Relaxed structures: Ca2Pt3CuGa4

In Ca2Pt3CuGa4, one Ca atom in 8 was replaced by Na, Sc or La. All runs used one cell of 40 atoms, in which the atoms and the lattice relaxed.

Ca2Pt3CuGa4 (P-4m2), relaxed in r2SCAN:
{"group": "P-4m2", "cell": {"a": 4.248, "c": 10.284}, "sites": [["Ca", "2g", 0, 0.5, 0.7533], ["Cu", "1b", 0.5, 0.5, 0], ["Ga", "1c", 0.5, 0.5, 0.5], ["Ga", "1d", 0, 0, 0.5], ["Ga", "2g", 0, 0.5, 0.1244], ["Pt", "1a", 0, 0, 0], ["Pt", "2g", 0, 0.5, 0.3652]]}

Ca2Pt3CuGa4 (P-4m2), relaxed in PBEsol:
{"group": "P-4m2", "cell": {"a": 4.186, "c": 10.412}, "sites": [["Ca", "2g", 0, 0.5, 0.7527], ["Cu", "1b", 0.5, 0.5, 0], ["Ga", "1c", 0.5, 0.5, 0.5], ["Ga", "1d", 0, 0, 0.5], ["Ga", "2g", 0, 0.5, 0.1266], ["Pt", "1a", 0, 0, 0], ["Pt", "2g", 0, 0.5, 0.3636]]}

Ca2Pt3CuGa4 (P-4m2), relaxed in HSEsol:
{"group": "P-4m2", "cell": {"a": 4.263, "c": 10.068}, "sites": [["Ca", "2g", 0, 0.5, 0.7529], ["Cu", "1b", 0.5, 0.5, 0], ["Ga", "1c", 0.5, 0.5, 0.5], ["Ga", "1d", 0, 0, 0.5], ["Ga", "2g", 0, 0.5, 0.1224], ["Pt", "1a", 0, 0, 0], ["Pt", "2g", 0, 0.5, 0.3658]]}

Ca2Pt3CuGa4 (P-4m2), relaxed in HSE06:
{"group": "P-4m2", "cell": {"a": 4.313, "c": 10.133}, "sites": [["Ca", "2g", 0, 0.5, 0.7531], ["Cu", "1b", 0.5, 0.5, 0], ["Ga", "1c", 0.5, 0.5, 0.5], ["Ga", "1d", 0, 0, 0.5], ["Ga", "2g", 0, 0.5, 0.1222], ["Pt", "1a", 0, 0, 0], ["Pt", "2g", 0, 0.5, 0.3662]]}

Na substituting for Ca in Ca2Pt3CuGa4 (P-4m2), 1 in 8, relaxed in r2SCAN:
40
Lattice="-8.4846 0 0 0 -8.4766 0 -4.2423 4.2383 10.2936" pbc="T T T"
Pt 0 -8.472 0.001
Pt -4.242 -4.227 0.021
Pt 0 -4.243 0.001
Pt -4.242 -0.011 0.021
Ga -6.374 -4.241 1.289
Ga -2.11 -4.241 1.289
Ga -6.374 0.003 1.289
Ga -2.11 0.003 1.289
Na -8.485 -6.357 2.527
Ca -4.242 -6.357 2.533
Ca -8.485 -2.119 2.535
Ca -4.242 -2.119 2.568
Pt -6.359 -4.229 3.756
Pt -2.125 -4.229 3.756
Pt -6.359 -0.009 3.756
Pt -2.125 -0.009 3.756
Ga -6.37 -6.357 5.13
Ga -2.114 -6.357 5.13
Ga -8.485 -4.24 5.135
Ga -4.242 -4.244 5.145
Ga -8.485 0.002 5.135
Ga -4.242 0.006 5.145
Ga -10.594 -2.119 5.155
Ga -6.375 -2.119 5.155
Pt -4.242 -2.119 6.518
Pt -8.485 2.119 6.525
Pt -4.242 2.119 6.541
Pt -8.485 -2.119 6.56
Ca -10.605 -4.241 7.756
Ca -6.364 -4.241 7.756
Ca -10.605 0.002 7.756
Ca -6.364 0.002 7.756
Ga -8.485 -2.119 9.042
Ga -4.242 -2.119 8.993
Ga -8.485 2.119 8.998
Ga -4.242 2.119 9.022
Cu -10.631 -2.119 10.284
Cu -6.338 -2.119 10.284
Cu -10.59 2.119 10.283
Cu -6.379 2.119 10.283

Na substituting for Ca in Ca2Pt3CuGa4 (P-4m2), 1 in 8, relaxed in PBEsol:
40
Lattice="-8.3891 0 0 0 -8.3774 0 -4.1945 4.1887 10.3727" pbc="T T T"
Pt -4.195 -4.18 0.02
Pt -4.195 -0.009 0.02
Ga -6.303 -4.192 1.316
Ga -2.086 -4.192 1.316
Ga -6.303 0.003 1.316
Ga -2.086 0.003 1.316
Na -8.389 -6.283 2.543
Ca -4.195 -6.283 2.555
Ca -8.389 -2.094 2.558
Ca -4.195 -2.094 2.59
Pt -6.288 -4.182 3.774
Pt -2.101 -4.182 3.774
Pt -6.288 -0.007 3.774
Pt -2.101 -0.007 3.774
Ga -6.297 -6.283 5.175
Ga -2.092 -6.283 5.175
Ga -8.389 -4.191 5.176
Ga -4.195 -4.196 5.184
Ga -10.475 -2.094 5.192
Ga -6.303 -2.094 5.192
Ga -8.389 0.002 5.176
Ga -4.195 0.007 5.184
Pt -8.389 -2.094 6.619
Pt -4.195 -2.094 6.579
Pt -8.389 2.094 6.59
Pt -4.195 2.094 6.606
Ca -10.485 -4.191 7.813
Ca -6.293 -4.191 7.813
Ca -10.485 0.002 7.813
Ca -6.293 0.002 7.813
Ga -4.195 -2.094 9.044
Ga -8.389 -2.094 9.089
Ga -8.389 2.094 9.054
Ga -4.195 2.094 9.075
Pt -4.195 -4.183 10.371
Cu -10.508 -2.094 10.36
Cu -6.27 -2.094 10.36
Pt -4.195 -0.005 10.371
Cu -10.473 2.094 10.365
Cu -6.306 2.094 10.365

Na substituting for Ca in Ca2Pt3CuGa4 (P-4m2), 1 in 8, relaxed in HSEsol:
40
Lattice="-8.4789 0 0 0 -8.4769 0 -4.2395 4.2384 10.1474" pbc="T T T"
Pt -4.239 -4.231 0.021
Pt -4.239 -0.008 0.021
Ga -6.372 -4.24 1.259
Ga -2.107 -4.24 1.259
Ga -6.372 0.002 1.259
Ga -2.107 0.002 1.259
Na -8.479 -6.358 2.488
Ca -4.239 -6.358 2.505
Ca -8.479 -2.119 2.508
Ca -4.239 -2.119 2.532
Pt -6.356 -4.228 3.705
Pt -2.122 -4.228 3.705
Pt -6.356 -0.01 3.705
Pt -2.122 -0.01 3.705
Ga -10.586 -6.358 5.054
Ga -6.372 -6.358 5.054
Ga -8.479 -4.242 5.064
Ga -4.239 -4.241 5.071
Ga -10.589 -2.119 5.082
Ga -6.369 -2.119 5.082
Ga -8.479 0.004 5.064
Ga -4.239 0.002 5.071
Pt -4.239 -2.119 6.427
Pt -8.479 2.119 6.438
Pt -4.239 2.119 6.435
Pt -8.479 -2.119 6.465
Ca -10.598 -4.24 7.641
Ca -6.36 -4.24 7.641
Ca -10.598 0.002 7.641
Ca -6.36 0.002 7.641
Ga -8.479 -2.119 8.925
Ga -4.239 -2.119 8.881
Ga -8.479 2.119 8.891
Ga -4.239 2.119 8.895
Cu -10.622 -2.119 10.144
Cu -6.336 -2.119 10.144
Pt -4.239 0.001 10.143
Cu -10.591 2.119 10.139
Cu -6.367 2.119 10.139
Pt -4.239 4.237 10.143

Na substituting for Ca in Ca2Pt3CuGa4 (P-4m2), 1 in 8, relaxed in HSE06:
40
Lattice="-8.5805 0 0 0 -8.5863 0 -4.2902 4.2931 10.2005" pbc="T T T"
Cu -6.461 -6.44 0
Cu -2.12 -6.44 0
Pt -4.29 -4.285 0.02
Pt -4.29 -0.008 0.02
Ga -6.449 -4.295 1.262
Ga -2.132 -4.295 1.262
Ga -6.449 0.002 1.262
Ga -2.132 0.002 1.262
Na -8.58 -6.44 2.499
Ca -4.29 -6.44 2.515
Ca -8.58 -2.147 2.519
Ca -4.29 -2.147 2.542
Pt -6.431 -4.28 3.73
Pt -2.149 -4.28 3.73
Pt -6.431 -0.013 3.73
Pt -2.149 -0.013 3.73
Ga -10.711 -6.44 5.077
Ga -6.45 -6.44 5.077
Ga -8.58 -4.298 5.09
Ga -4.29 -4.295 5.099
Ga -10.715 -2.147 5.11
Ga -6.446 -2.147 5.11
Ga -8.58 0.004 5.09
Ga -4.29 0.001 5.099
Pt -8.58 -2.147 6.496
Pt -4.29 -2.147 6.457
Pt -8.58 2.147 6.467
Pt -4.29 2.147 6.461
Ca -10.724 -4.295 7.683
Ca -6.437 -4.295 7.683
Ca -10.724 0.001 7.683
Ca -6.437 0.001 7.683
Ga -4.29 -2.147 8.932
Ga -8.58 2.147 8.941
Ga -4.29 2.147 8.942
Ga -8.58 -2.147 8.978
Pt -4.29 0.003 10.193
Cu -10.719 2.147 10.193
Cu -6.442 2.147 10.193
Pt -4.29 4.29 10.193

Sc substituting for Ca in Ca2Pt3CuGa4 (P-4m2), 1 in 8, relaxed in r2SCAN:
40
Lattice="-8.27 0 0 0 -8.3213 0 -4.135 4.1606 10.6234" pbc="T T T"
Pt -4.135 -8.281 0.033
Cu -6.206 -6.241 0.005
Cu -2.064 -6.241 0.005
Pt -4.135 -4.201 0.033
Cu -6.263 -2.08 0.047
Cu -2.007 -2.08 0.047
Ga -6.239 -4.203 1.372
Ga -2.031 -4.203 1.372
Ga -6.239 0.042 1.372
Ga -2.031 0.042 1.372
Sc -8.27 -6.241 2.638
Ca -4.135 -2.08 2.606
Ca -4.135 -6.241 2.672
Ca -8.27 -2.08 2.672
Pt -6.271 -4.219 3.836
Pt -1.999 -4.219 3.836
Pt -6.271 0.059 3.836
Pt -1.999 0.059 3.836
Ga -4.135 -4.136 5.255
Ga -6.181 -2.08 5.252
Ga -2.089 -2.08 5.252
Ga -4.135 -0.025 5.255
Ga -10.28 2.08 5.339
Ga -6.26 2.08 5.339
Ga -8.27 -4.209 5.363
Ga -8.27 0.048 5.363
Pt -8.27 -2.08 6.722
Pt -4.135 2.08 6.694
Pt -4.135 -2.08 6.764
Pt -8.27 2.08 6.901
Ca -10.344 -4.155 7.976
Ca -6.196 -4.155 7.976
Ca -10.344 -0.005 7.976
Ca -6.196 -0.005 7.976
Ga -8.27 -2.08 9.229
Ga -4.135 -2.08 9.249
Ga -4.135 2.08 9.195
Ga -8.27 2.08 9.376
Pt -4.135 0.014 10.589
Pt -4.135 4.146 10.589

Sc substituting for Ca in Ca2Pt3CuGa4 (P-4m2), 1 in 8, relaxed in PBEsol:
40
Lattice="-8.1048 0 0 0 -8.2048 0 -4.0524 4.1024 10.793" pbc="T T T"
Pt -4.052 -8.169 0.031
Cu -6.094 -6.154 0.005
Cu -2.011 -6.154 0.005
Pt -4.052 -4.138 0.031
Cu -6.128 -2.051 0.056
Cu -1.976 -2.051 0.056
Ga -6.116 -4.146 1.418
Ga -1.989 -4.146 1.418
Ga -6.116 0.043 1.418
Ga -1.989 0.043 1.418
Sc -8.105 -6.154 2.681
Ca -4.052 -6.154 2.713
Ca -8.105 -2.051 2.704
Ca -4.052 -2.051 2.67
Pt -6.167 -4.175 3.879
Pt -1.938 -4.175 3.879
Pt -6.167 0.072 3.879
Pt -1.938 0.072 3.879
Ga -4.052 -4.093 5.331
Ga -6.075 -2.051 5.316
Ga -2.03 -2.051 5.316
Ga -4.052 -0.009 5.331
Ga -10.082 2.051 5.431
Ga -6.127 2.051 5.431
Ga -8.105 -4.14 5.475
Ga -8.105 0.038 5.475
Pt -4.052 2.051 6.839
Pt -8.105 -2.051 6.868
Pt -4.052 -2.051 6.854
Pt -8.105 2.051 7.022
Ca -10.14 -4.097 8.101
Ca -6.07 -4.097 8.101
Ca -10.14 -0.006 8.101
Ca -6.07 -0.006 8.101
Ga -4.052 -2.051 9.344
Ga -4.052 2.051 9.338
Ga -8.105 -2.051 9.368
Ga -8.105 2.051 9.495
Pt -4.052 -4.104 10.749
Pt -4.052 0.001 10.749

Sc substituting for Ca in Ca2Pt3CuGa4 (P-4m2), 1 in 8, relaxed in HSEsol:
40
Lattice="-8.195 0 0 0 -8.2865 0 -4.0975 4.1433 10.5826" pbc="T T T"
Pt -4.098 -8.237 0.027
Cu -6.14 -6.215 0.008
Cu -2.055 -6.215 0.008
Pt -4.098 -4.192 0.027
Cu -6.218 -2.072 0.058
Cu -1.977 -2.072 0.058
Ga -6.186 -4.189 1.367
Ga -2.009 -4.189 1.367
Ga -6.186 0.045 1.367
Ga -2.009 0.045 1.367
Ca -4.098 -2.072 2.603
Sc -8.195 -6.215 2.663
Ca -4.098 -6.215 2.687
Ca -8.195 -2.072 2.685
Pt -6.218 -4.203 3.815
Pt -1.977 -4.203 3.815
Pt -6.218 0.06 3.815
Pt -1.977 0.06 3.815
Ga -4.098 -4.112 5.236
Ga -6.116 -2.072 5.225
Ga -2.079 -2.072 5.225
Ga -4.098 -0.031 5.236
Ga -8.195 -4.199 5.35
Ga -8.195 0.056 5.35
Ga -10.177 2.072 5.315
Ga -6.213 2.072 5.315
Pt -8.195 -2.072 6.687
Pt -4.098 2.072 6.658
Pt -4.098 -2.072 6.758
Pt -8.195 2.072 6.901
Ca -10.252 -4.14 7.926
Ca -6.138 -4.14 7.926
Ca -10.252 -0.003 7.926
Ca -6.138 -0.003 7.926
Ga -4.098 2.072 9.145
Ga -8.195 -2.072 9.176
Ga -4.098 -2.072 9.222
Ga -8.195 2.072 9.359
Pt -4.098 0.019 10.538
Pt -4.098 4.124 10.538

Sc substituting for Ca in Ca2Pt3CuGa4 (P-4m2), 1 in 8, relaxed in HSE06:
40
Lattice="-8.4052 0 0 0 -8.4588 0 -4.2026 4.2294 10.4406" pbc="T T T"
Pt -4.203 -8.397 0.028
Cu -6.278 -6.344 0.011
Cu -2.127 -6.344 0.011
Pt -4.203 -4.291 0.028
Cu -6.395 -2.115 0.057
Cu -2.01 -2.115 0.057
Ga -6.344 -4.274 1.326
Ga -2.061 -4.274 1.326
Ga -6.344 0.045 1.326
Ga -2.061 0.045 1.326
Ca -4.203 -2.115 2.542
Sc -8.405 -6.344 2.594
Ca -4.203 -6.344 2.644
Ca -8.405 -2.115 2.65
Pt -6.361 -4.279 3.784
Pt -2.045 -4.279 3.784
Pt -6.361 0.05 3.784
Pt -2.045 0.05 3.784
Ga -4.203 -4.183 5.172
Ga -6.257 -2.115 5.165
Ga -2.148 -2.115 5.165
Ga -4.203 -0.047 5.172
Ga -10.425 2.115 5.235
Ga -6.385 2.115 5.235
Ga -8.405 -4.3 5.258
Ga -8.405 0.071 5.258
Pt -4.203 2.115 6.526
Pt -8.405 -2.115 6.555
Pt -4.203 -2.115 6.687
Pt -8.405 2.115 6.811
Ca -10.514 -4.227 7.831
Ca -6.296 -4.227 7.831
Ca -10.514 -0.003 7.831
Ca -6.296 -0.003 7.831
Ga -8.405 -2.115 9.05
Ga -4.203 2.115 9.019
Ga -4.203 -2.115 9.159
Ga -8.405 2.115 9.28
Pt -4.203 0.034 10.401
Pt -4.203 4.195 10.401

La substituting for Ca in Ca2Pt3CuGa4 (P-4m2), 1 in 8, relaxed in r2SCAN:
40
Lattice="-8.4969 0 0 0 -8.5343 0 -4.2484 4.2672 10.2932" pbc="T T T"
Cu -6.321 -6.401 0.024
Cu -2.176 -6.401 0.024
Ga -6.36 -4.263 1.271
Ga -2.137 -4.263 1.271
Ga -6.36 -0.004 1.271
Ga -2.137 -0.004 1.271
Ca -8.497 -2.134 2.547
Ca -4.248 -2.134 2.518
La -8.497 -6.401 2.555
Ca -4.248 -6.401 2.552
Pt -6.356 -4.246 3.764
Pt -2.141 -4.246 3.764
Pt -6.356 -0.021 3.764
Pt -2.141 -0.021 3.764
Ga -6.355 -6.401 5.138
Ga -2.141 -6.401 5.138
Ga -8.497 -4.248 5.149
Ga -8.497 -0.019 5.149
Ga -4.248 -4.239 5.171
Ga -6.344 -2.134 5.165
Ga -2.153 -2.134 5.165
Ga -4.248 -0.029 5.171
Pt -8.497 -2.134 6.519
Pt -8.497 2.134 6.498
Pt -4.248 2.134 6.513
Pt -4.248 -2.134 6.613
Ca -10.621 -4.264 7.751
Ca -6.373 -4.264 7.751
Ca -10.621 -0.003 7.751
Ca -6.373 -0.003 7.751
Ga -8.497 -2.134 8.985
Ga -8.497 2.134 8.985
Ga -4.248 2.134 8.975
Ga -4.248 -2.134 9.087
Pt -8.497 -4.271 10.255
Pt -8.497 0.004 10.255
Pt -4.248 0.038 10.285
Cu -10.627 2.134 10.292
Cu -6.367 2.134 10.292
Pt -4.248 4.229 10.285

La substituting for Ca in Ca2Pt3CuGa4 (P-4m2), 1 in 8, relaxed in PBEsol:
40
Lattice="-8.3081 0 0 0 -8.3481 0 -4.1541 4.1741 10.5476" pbc="T T T"
Cu -6.189 -6.261 0.029
Cu -2.119 -6.261 0.029
Ga -6.217 -4.172 1.341
Ga -2.091 -4.172 1.341
Ga -6.217 -0.002 1.341
Ga -2.091 -0.002 1.341
Ca -4.154 -6.261 2.631
Ca -8.308 -2.087 2.621
Ca -4.154 -2.087 2.583
La -8.308 -6.261 2.657
Pt -6.207 -4.144 3.828
Pt -2.101 -4.144 3.828
Pt -6.207 -0.03 3.828
Pt -2.101 -0.03 3.828
Ga -6.21 -6.261 5.255
Ga -2.098 -6.261 5.255
Ga -8.308 -4.15 5.268
Ga -4.154 -4.145 5.306
Ga -6.204 -2.087 5.302
Ga -2.104 -2.087 5.302
Ga -8.308 -0.024 5.268
Ga -4.154 -0.029 5.306
Pt -8.308 -2.087 6.712
Pt -8.308 2.087 6.667
Pt -4.154 2.087 6.7
Pt -4.154 -2.087 6.804
Ca -10.384 -4.171 7.929
Ca -6.232 -4.171 7.929
Ca -10.384 -0.003 7.929
Ca -6.232 -0.003 7.929
Ga -8.308 -2.087 9.177
Ga -8.308 2.087 9.155
Ga -4.154 2.087 9.162
Ga -4.154 -2.087 9.276
Pt -8.308 -4.183 10.508
Pt -8.308 0.009 10.508
Pt -4.154 0.038 10.546
Cu -10.387 2.087 10.54
Cu -6.229 2.087 10.54
Pt -4.154 4.137 10.546

La substituting for Ca in Ca2Pt3CuGa4 (P-4m2), 1 in 8, relaxed in HSEsol:
40
Lattice="-8.5265 0 0 0 -8.5674 0 -4.2633 4.2837 10.0603" pbc="T T T"
Cu -6.276 -6.426 0.032
Cu -2.251 -6.426 0.032
Cu -6.431 -2.142 0.004
Cu -2.095 -2.142 0.004
Ga -6.386 -4.291 1.226
Ga -2.141 -4.291 1.226
Ga -6.386 0.007 1.226
Ga -2.141 0.007 1.226
Ca -4.263 -2.142 2.44
La -8.527 -6.426 2.482
Ca -4.263 -6.426 2.53
Ca -8.527 -2.142 2.519
Pt -6.371 -4.257 3.689
Pt -2.155 -4.257 3.689
Pt -6.371 -0.027 3.689
Pt -2.155 -0.027 3.689
Ga -6.403 -6.426 5.005
Ga -2.124 -6.426 5.005
Ga -8.527 -4.288 5.016
Ga -8.527 0.004 5.016
Ga -4.263 -4.214 5.062
Ga -6.323 -2.142 5.054
Ga -2.203 -2.142 5.054
Ga -4.263 -0.07 5.062
Pt -8.527 -2.142 6.305
Pt -4.263 2.142 6.296
Pt -8.527 2.142 6.372
Pt -4.263 -2.142 6.553
Ca -10.656 -4.281 7.567
Ca -6.397 -4.281 7.567
Ca -10.656 -0.003 7.567
Ca -6.397 -0.003 7.567
Ga -8.527 -2.142 8.738
Ga -4.263 2.142 8.724
Ga -8.527 2.142 8.835
Ga -4.263 -2.142 9.003
Pt -8.527 -4.266 10.016
Pt -8.527 -0.017 10.016
Pt -4.263 0.088 10.051
Pt -4.263 4.195 10.051

La substituting for Ca in Ca2Pt3CuGa4 (P-4m2), 1 in 8, relaxed in HSE06:
40
Lattice="-8.6401 0 0 0 -8.6745 0 -4.32 4.3373 10.1072" pbc="T T T"
Cu -6.391 -6.506 0.026
Cu -2.249 -6.506 0.026
Cu -6.5 -2.169 0.01
Cu -2.141 -2.169 0.01
Ga -6.472 -4.344 1.228
Ga -2.168 -4.344 1.228
Ga -6.472 0.007 1.228
Ga -2.168 0.007 1.228
La -8.64 -6.506 2.501
Ca -4.32 -6.506 2.518
Ca -8.64 -2.169 2.513
Ca -4.32 -2.169 2.465
Pt -6.462 -4.317 3.711
Pt -2.178 -4.317 3.711
Pt -6.462 -0.021 3.711
Pt -2.178 -0.021 3.711
Ga -6.474 -6.506 5.038
Ga -2.166 -6.506 5.038
Ga -8.64 -4.33 5.046
Ga -8.64 -0.008 5.046
Ga -4.32 -4.291 5.076
Ga -6.432 -2.169 5.069
Ga -2.208 -2.169 5.069
Ga -4.32 -0.046 5.076
Pt -8.64 -2.169 6.361
Pt -8.64 2.169 6.385
Pt -4.32 2.169 6.355
Pt -4.32 -2.169 6.526
Ca -10.799 -4.334 7.606
Ca -6.481 -4.334 7.606
Ca -10.799 -0.003 7.606
Ca -6.481 -0.003 7.606
Ga -8.64 -2.169 8.816
Ga -4.32 2.169 8.805
Ga -8.64 2.169 8.866
Ga -4.32 -2.169 8.997
Pt -8.64 -4.333 10.07
Pt -8.64 -0.004 10.07
Pt -4.32 0.064 10.094
Pt -4.32 4.273 10.094
